Relaxed structures: Cd2Hg3Se3Te2

In Cd2Hg3Se3Te2, one Se atom in 9 (site 3 of 3) was replaced by P, Cl or Br. All runs used one cell of 30 atoms, in which the atoms and the lattice relaxed.

Cd2Hg3Se3Te2 (Cm), relaxed in r2SCAN (our DFT code):
{"group": "Cm", "cell": {"a": 7.762, "b": 4.48, "c": 18.436, "beta": 98.13}, "sites": [["Cd", "2a", 0.1979, 0, 0.5948], ["Cd", "2a", 0.3968, 0, 0.1904], ["Hg", "2a", 0.1035, 0.5, 0.8087], ["Hg", "2a", 0.3015, 0.5, 0.404], ["Hg", "2a", 0.4996, 0.5, 0.001], ["Se", "2a", 0.1502, 0, 0.4498], ["Se", "2a", 0.348, 0, 0.0455], ["Se", "2a", 0.452, 0.5, 0.8542], ["Te", "2a", 0.0508, 0.5, 0.653], ["Te", "2a", 0.2496, 0.5, 0.2487]]}

Cd2Hg3Se3Te2 (Cm), relaxed in N12 (VASP):
{"group": "Cm", "cell": {"a": 7.748, "b": 4.472, "c": 18.394, "beta": 98.13}, "sites": [["Cd", "2a", 0.1032, 0.5, 0.8093], ["Cd", "2a", 0.3018, 0.5, 0.4047], ["Hg", "2a", 0.0002, 0, 0.9992], ["Hg", "2a", 0.1986, 0, 0.5962], ["Hg", "2a", 0.3969, 0, 0.1919], ["Se", "2a", 0.0483, 0, 0.146], ["Se", "2a", 0.1517, 0.5, 0.954], ["Se", "2a", 0.3496, 0.5, 0.5496], ["Te", "2a", 0.2505, 0, 0.7517], ["Te", "2a", 0.4493, 0, 0.3474]]}

Cd2Hg3Se3Te2 (Cm), relaxed in HSE06 (our DFT code):
{"group": "Cm", "cell": {"a": 7.781, "b": 4.491, "c": 18.323, "beta": 98.13}, "sites": [["Cd", "2a", 0.1987, 0, 0.5959], ["Cd", "2a", 0.3973, 0, 0.1916], ["Hg", "2a", 0.0004, 0, 0.0004], ["Hg", "2a", 0.1024, 0.5, 0.8078], ["Hg", "2a", 0.3011, 0.5, 0.4034], ["Se", "2a", 0.1499, 0, 0.4498], ["Se", "2a", 0.3486, 0, 0.0455], ["Se", "2a", 0.4511, 0.5, 0.8536], ["Te", "2a", 0.051, 0.5, 0.6532], ["Te", "2a", 0.2496, 0.5, 0.2489]]}

P substituting for Se (site 3 of 3) in Cd2Hg3Se3Te2 (Cm), 1 in 9, relaxed in r2SCAN (our DFT code):
30
Lattice="-6.6929 -3.8641 0.0019 6.6962 -3.8699 -0.0009 2.2271 1.2858 18.1675" pbc="T T T"
Hg 2.229 -3.87 0.066
Hg -0.004 -0.002 0.066
Hg -2.234 -3.868 0.161
P -2.229 -3.865 2.634
Se 2.233 -3.867 2.725
Se 0.001 0 2.725
Hg -0.17 -5.06 3.349
Hg -2.234 -1.485 3.349
Hg 2.404 -1.191 3.354
Te 0.018 -5.168 6.259
Te 4.463 -5.139 6.258
Te 2.211 -1.302 6.26
Cd -4.441 -2.592 7.336
Cd -0.028 -2.595 7.336
Cd 4.461 -2.554 7.334
Se -4.459 -2.576 9.986
Se 0.001 -2.578 9.986
Se 4.466 -2.578 9.984
Hg -2.23 -3.866 10.834
Hg 2.234 -3.867 10.822
Hg 0.001 0.001 10.822
Te 2.23 -3.868 13.649
Te -0.001 -0.003 13.649
Te -2.229 -3.866 13.657
Cd 0.002 -5.162 14.741
Cd 4.46 -5.156 14.74
Cd 2.23 -1.291 14.739
Se -0.004 -5.16 17.362
Se -2.237 -1.291 17.362
Se 2.227 -1.293 17.361

P substituting for Se (site 3 of 3) in Cd2Hg3Se3Te2 (Cm), 1 in 9, relaxed in PBEsol (our DFT code):
30
Lattice="-6.6263 -3.8257 0.002 6.6304 -3.8328 -0.001 2.2047 1.2729 18.0074" pbc="T T T"
Hg 2.208 -3.833 0.059
Hg -0.004 -0.002 0.059
Hg -2.21 -3.83 0.152
P -2.205 -3.827 2.613
Se 2.213 -3.829 2.701
Se 0.002 0.001 2.701
Hg -0.157 -5.015 3.329
Hg -2.21 -1.459 3.329
Hg 2.372 -1.184 3.333
Te 0.019 -5.118 6.201
Te 4.419 -5.088 6.2
Te 2.187 -1.291 6.202
Cd -4.396 -2.567 7.272
Cd -0.029 -2.57 7.272
Cd 4.416 -2.529 7.27
Se -4.415 -2.55 9.899
Se 0.001 -2.553 9.899
Se 4.421 -2.553 9.897
Hg -2.208 -3.828 10.735
Hg 2.212 -3.83 10.724
Hg 0 0 10.724
Te -2.207 -3.828 13.536
Te 2.207 -3.83 13.528
Te -0.002 -0.004 13.528
Cd 0.001 -5.112 14.61
Cd 4.416 -5.106 14.609
Cd 2.208 -1.279 14.609
Se -0.003 -5.107 17.211
Se -2.213 -1.28 17.211
Se 2.202 -1.282 17.21

P substituting for Se (site 3 of 3) in Cd2Hg3Se3Te2 (Cm), 1 in 9, relaxed in N12 (VASP):
30
Lattice="-6.6788 -3.856 0.0016 6.6825 -3.8624 -0.0008 2.223 1.2834 18.1228" pbc="T T T"
Hg -2.227 -3.859 0.148
Hg 2.226 -3.862 0.063
Hg -0.003 -0.002 0.063
P -2.224 -3.858 2.621
Se 2.229 -3.859 2.717
Se 0.001 0 2.717
Hg -0.17 -5.049 3.357
Hg -2.229 -1.483 3.357
Hg 2.4 -1.188 3.365
Te 0.015 -5.155 6.256
Te 4.454 -5.132 6.255
Te 2.21 -1.298 6.259
Cd -4.435 -2.583 7.313
Cd -0.024 -2.588 7.314
Cd 4.453 -2.553 7.312
Se -4.451 -2.57 9.957
Se 0.001 -2.573 9.957
Se 4.456 -2.574 9.955
Hg -2.226 -3.858 10.807
Hg 2.229 -3.86 10.801
Hg 0.001 0 10.801
Te -2.224 -3.857 13.628
Te 2.225 -3.86 13.624
Te -0.001 -0.003 13.624
Cd 0.001 -5.151 14.692
Cd 4.451 -5.146 14.692
Cd 2.227 -1.288 14.691
Se -0.002 -5.148 17.306
Se -2.231 -1.288 17.306
Se 2.222 -1.29 17.304

P substituting for Se (site 3 of 3) in Cd2Hg3Se3Te2 (Cm), 1 in 9, relaxed in HSE06 (our DFT code):
30
Lattice="-6.6414 -3.8344 0.0009 6.6417 -3.8349 -0.0005 2.212 1.2771 18.4188" pbc="T T T"
Hg 2.215 -3.834 0.055
Hg 0.001 0.001 0.055
Hg -2.211 -3.833 0.211
P -2.215 -3.835 2.67
Se 2.213 -3.835 2.722
Se -0.001 -0.001 2.722
Hg -0.16 -5.023 3.406
Hg -2.215 -1.462 3.406
Hg 2.372 -1.187 3.408
Te 0.017 -5.124 6.324
Te 4.427 -5.093 6.324
Te 2.195 -1.289 6.325
Cd -4.405 -2.569 7.459
Cd -0.024 -2.57 7.457
Cd 4.427 -2.531 7.458
Se -4.426 -2.558 10.115
Se -0.003 -2.558 10.112
Se 4.427 -2.554 10.114
Hg -2.213 -3.834 11.021
Hg 2.213 -3.835 11.005
Hg 0 -0.001 11.005
Te -2.212 -3.833 13.831
Te 2.208 -3.834 13.82
Te -0.002 -0.006 13.82
Cd 0.001 -5.122 14.961
Cd 4.421 -5.108 14.961
Cd 2.214 -1.278 14.96
Se -0.001 -5.111 17.583
Se -2.212 -1.28 17.583
Se 2.21 -1.281 17.582

Cl substituting for Se (site 3 of 3) in Cd2Hg3Se3Te2 (Cm), 1 in 9, relaxed in r2SCAN (our DFT code):
30
Lattice="-6.7833 -3.9164 -0.0007 6.7859 -3.9208 0.0004 2.2627 1.3064 18.1813" pbc="T T T"
Se 2.272 -3.916 2.547
Se 6.794 -3.915 2.547
Cl -2.253 -3.914 2.662
Hg 0.329 -5.403 3.598
Hg 4.534 -4.854 3.598
Hg 1.949 -1.488 3.594
Te -0.036 -5.199 6.353
Te -2.258 -1.351 6.353
Te 2.304 -1.283 6.352
Cd 2.213 -6.502 7.401
Cd 4.525 -2.673 7.401
Cd 0.055 -2.581 7.406
Se 2.266 -6.528 10.029
Se 0.008 -2.609 10.036
Se 4.528 -2.614 10.03
Hg -2.259 -3.917 10.819
Hg 2.267 -3.919 10.838
Hg 6.788 -3.917 10.839
Te -2.273 -3.925 13.676
Te 2.273 -3.926 13.689
Te 6.785 -3.909 13.689
Cd -0.004 -5.206 14.699
Cd -2.247 -1.32 14.699
Cd 2.247 -1.316 14.702
Se -0.006 -5.206 17.372
Se -2.249 -1.322 17.372
Se 2.24 -1.32 17.375
Hg 2.252 -6.534 17.951
Hg -0.004 -2.615 18.046
Hg 4.516 -2.623 17.952

Cl substituting for Se (site 3 of 3) in Cd2Hg3Se3Te2 (Cm), 1 in 9, relaxed in PBEsol (our DFT code):
30
Lattice="-6.7096 -3.8738 -0.0015 6.7137 -3.8809 0.0008 2.2397 1.2931 18.0436" pbc="T T T"
Se 2.248 -3.871 2.539
Se 0.011 0.004 2.539
Cl -2.246 -3.883 2.642
Hg 2.005 -1.428 3.547
Hg 0.281 -5.321 3.562
Hg 4.485 -4.855 3.562
Te -0.036 -5.143 6.306
Te -2.232 -1.338 6.306
Te 2.283 -1.268 6.301
Cd 2.191 -6.435 7.342
Cd 0.056 -2.553 7.345
Cd 4.475 -2.644 7.343
Se 2.244 -6.458 9.953
Se 0.011 -2.58 9.957
Se 4.482 -2.587 9.954
Hg -2.232 -3.874 10.735
Hg 2.245 -3.876 10.754
Hg 6.718 -3.877 10.755
Te -2.245 -3.882 13.565
Te 2.249 -3.883 13.578
Te 6.715 -3.87 13.579
Cd -0.002 -5.154 14.585
Cd -2.225 -1.303 14.585
Cd 2.226 -1.3 14.591
Se -0.006 -5.158 17.233
Se -2.231 -1.305 17.233
Se 2.219 -1.304 17.24
Hg 2.228 -6.466 17.859
Hg -0.007 -2.59 17.892
Hg 4.467 -2.597 17.859

Cl substituting for Se (site 3 of 3) in Cd2Hg3Se3Te2 (Cm), 1 in 9, relaxed in N12 (VASP):
30
Lattice="-6.7692 -3.9082 0.0019 6.7693 -3.9084 -0.0009 2.2528 1.3006 18.1825" pbc="T T T"
Se 2.264 -3.909 2.563
Se 6.772 -3.901 2.562
Cl -2.222 -3.889 2.653
Hg 0.303 -5.376 3.61
Hg 4.521 -4.866 3.609
Hg 1.923 -1.495 3.622
Te -0.034 -5.183 6.365
Te -2.249 -1.347 6.365
Te 2.281 -1.289 6.372
Cd 2.212 -6.486 7.378
Cd 4.515 -2.659 7.377
Cd 0.042 -2.581 7.432
Se -4.513 -2.605 10.005
Se 0.001 -2.605 10.047
Se 4.513 -2.606 10.003
Hg -2.267 -3.914 10.839
Hg 2.266 -3.915 10.836
Hg 6.768 -3.897 10.836
Te -2.271 -3.917 13.685
Te 2.261 -3.917 13.683
Te 6.765 -3.9 13.682
Cd -0.005 -5.199 14.689
Cd -2.248 -1.313 14.689
Cd 2.237 -1.314 14.689
Se -0.009 -5.197 17.355
Se -2.249 -1.317 17.355
Se 2.235 -1.315 17.354
Hg 2.246 -6.519 17.982
Hg -0.007 -2.61 18.043
Hg 4.503 -2.612 17.981

Cl substituting for Se (site 3 of 3) in Cd2Hg3Se3Te2 (Cm), 1 in 9, relaxed in HSE06 (our DFT code):
30
Lattice="-6.7886 -3.9194 -0.0037 6.7875 -3.9175 0.0018 2.2704 1.3108 18.2361" pbc="T T T"
Cl -2.288 -3.933 2.627
Se 2.264 -3.914 2.569
Se 0.004 0 2.569
Hg 0.359 -5.43 3.628
Hg 4.527 -4.809 3.63
Hg 1.936 -1.494 3.621
Te -0.031 -5.203 6.373
Te -2.259 -1.344 6.373
Te 2.299 -1.285 6.373
Cd 2.219 -6.503 7.431
Cd 4.528 -2.662 7.433
Cd 0.05 -2.583 7.433
Se 2.265 -6.527 10.064
Se 0.005 -2.609 10.067
Se 4.529 -2.611 10.066
Hg -2.26 -3.917 10.856
Hg 2.268 -3.915 10.872
Hg 0.006 0.004 10.872
Te -2.268 -3.922 13.704
Te 2.275 -3.921 13.714
Te 6.791 -3.905 13.715
Cd 0.001 -5.206 14.734
Cd -2.246 -1.314 14.734
Cd 2.256 -1.31 14.736
Se 0.006 -5.203 17.41
Se -2.24 -1.311 17.41
Se 2.253 -1.311 17.414
Hg -4.518 -2.608 18.011
Hg 4.533 -2.607 18.014
Hg 0.006 -2.609 18.09

Br substituting for Se (site 3 of 3) in Cd2Hg3Se3Te2 (Cm), 1 in 9, relaxed in r2SCAN (our DFT code):
30
Lattice="-6.7922 -3.9215 -0.0001 6.7945 -3.9254 0.0001 2.2644 1.3073 18.2242" pbc="T T T"
Se 2.27 -3.923 2.564
Se 6.798 -3.922 2.564
Br -2.256 -3.918 2.697
Hg 0.346 -5.425 3.631
Hg 4.535 -4.837 3.631
Hg 1.918 -1.509 3.63
Te -0.03 -5.214 6.386
Te -2.265 -1.343 6.386
Te 2.294 -1.292 6.386
Cd 2.219 -6.515 7.431
Cd 4.527 -2.67 7.431
Cd 0.043 -2.591 7.434
Se -4.526 -2.613 10.06
Se 0.003 -2.614 10.064
Se 4.532 -2.616 10.06
Hg -2.263 -3.923 10.85
Hg 2.267 -3.925 10.858
Hg 6.794 -3.924 10.858
Te -2.265 -3.924 13.706
Te 2.271 -3.925 13.712
Te 6.796 -3.92 13.712
Cd 0.001 -5.224 14.719
Cd -2.259 -1.311 14.719
Cd 2.262 -1.31 14.72
Se -0.001 -5.224 17.393
Se -2.259 -1.313 17.393
Se 2.256 -1.313 17.395
Hg 2.261 -6.541 18.005
Hg -0.002 -2.617 17.967
Hg 4.526 -2.62 18.005

Br substituting for Se (site 3 of 3) in Cd2Hg3Se3Te2 (Cm), 1 in 9, relaxed in PBEsol (our DFT code):
30
Lattice="-6.7185 -3.879 0.0001 6.7214 -3.884 -0.0001 2.2393 1.2929 18.0852" pbc="T T T"
Se 2.248 -3.881 2.555
Se 6.726 -3.879 2.555
Br -2.232 -3.877 2.674
Hg 0.29 -5.334 3.591
Hg 4.488 -4.848 3.591
Hg 1.956 -1.459 3.589
Te -0.031 -5.156 6.337
Te -2.24 -1.331 6.337
Te 2.272 -1.276 6.337
Cd 2.197 -6.446 7.372
Cd 0.043 -2.564 7.374
Cd 4.479 -2.64 7.371
Se 2.245 -6.468 9.983
Se 0.005 -2.585 9.986
Se 4.484 -2.588 9.983
Hg -2.237 -3.88 10.766
Hg 2.244 -3.882 10.775
Hg 6.723 -3.882 10.775
Te -2.241 -3.882 13.594
Te 2.243 -3.883 13.601
Te 6.721 -3.882 13.6
Cd -0.001 -5.172 14.605
Cd -2.238 -1.297 14.605
Cd 2.238 -1.296 14.607
Se -0.003 -5.175 17.255
Se -2.242 -1.298 17.255
Se 2.235 -1.298 17.257
Hg -0.005 -2.591 17.819
Hg 2.235 -6.473 17.91
Hg 4.474 -2.595 17.91

Br substituting for Se (site 3 of 3) in Cd2Hg3Se3Te2 (Cm), 1 in 9, relaxed in N12 (VASP):
30
Lattice="-6.7737 -3.9108 -0.0004 6.7758 -3.9144 0.0002 2.2587 1.304 18.2422" pbc="T T T"
Se 2.266 -3.911 2.592
Se 6.781 -3.91 2.592
Br -2.248 -3.906 2.68
Hg 0.315 -5.391 3.652
Hg 4.524 -4.859 3.652
Hg 1.946 -1.485 3.654
Te -0.022 -5.2 6.413
Te -2.255 -1.332 6.413
Te 2.284 -1.29 6.414
Cd 2.224 -6.499 7.44
Cd 4.519 -2.652 7.44
Cd 0.038 -2.587 7.45
Se -4.512 -2.606 10.062
Se 0.004 -2.607 10.07
Se 4.52 -2.607 10.062
Hg -2.257 -3.912 10.87
Hg 2.263 -3.914 10.873
Hg 6.777 -3.911 10.873
Te -2.259 -3.913 13.713
Te 2.258 -3.914 13.716
Te -0.001 -0.001 13.716
Cd -0.002 -5.218 14.707
Cd -2.261 -1.306 14.707
Cd 2.257 -1.306 14.707
Se -0.002 -5.218 17.375
Se -2.261 -1.306 17.375
Se 2.255 -1.307 17.375
Hg -0.004 -2.611 17.947
Hg -4.522 -2.61 18.067
Hg 4.512 -2.613 18.067

Br substituting for Se (site 3 of 3) in Cd2Hg3Se3Te2 (Cm), 1 in 9, relaxed in HSE06 (our DFT code):
30
Lattice="-6.7953 -3.9233 -0.0018 6.7933 -3.9198 0.0009 2.2688 1.3099 18.2713" pbc="T T T"
Se 2.264 -3.92 2.591
Se 0.001 0 2.591
Br -2.27 -3.925 2.691
Hg 0.34 -5.425 3.645
Hg 4.529 -4.834 3.646
Hg 1.932 -1.499 3.644
Te -0.027 -5.214 6.4
Te -2.265 -1.337 6.4
Te 2.289 -1.293 6.401
Cd 2.226 -6.513 7.454
Cd 4.529 -2.657 7.454
Cd 0.038 -2.592 7.455
Se -4.529 -2.615 10.087
Se 0.001 -2.614 10.09
Se 4.53 -2.612 10.089
Hg -2.264 -3.921 10.88
Hg 2.267 -3.919 10.888
Hg 0.003 0.002 10.888
Te -2.265 -3.921 13.728
Te 2.267 -3.92 13.733
Te 6.795 -3.917 13.734
Cd 0 -5.226 14.751
Cd -2.261 -1.308 14.751
Cd 2.268 -1.305 14.751
Se 0.003 -5.222 17.43
Se -2.257 -1.307 17.43
Se 2.265 -1.306 17.43
Hg 0.005 -2.611 17.987
Hg -4.524 -2.612 18.07
Hg 4.535 -2.61 18.072
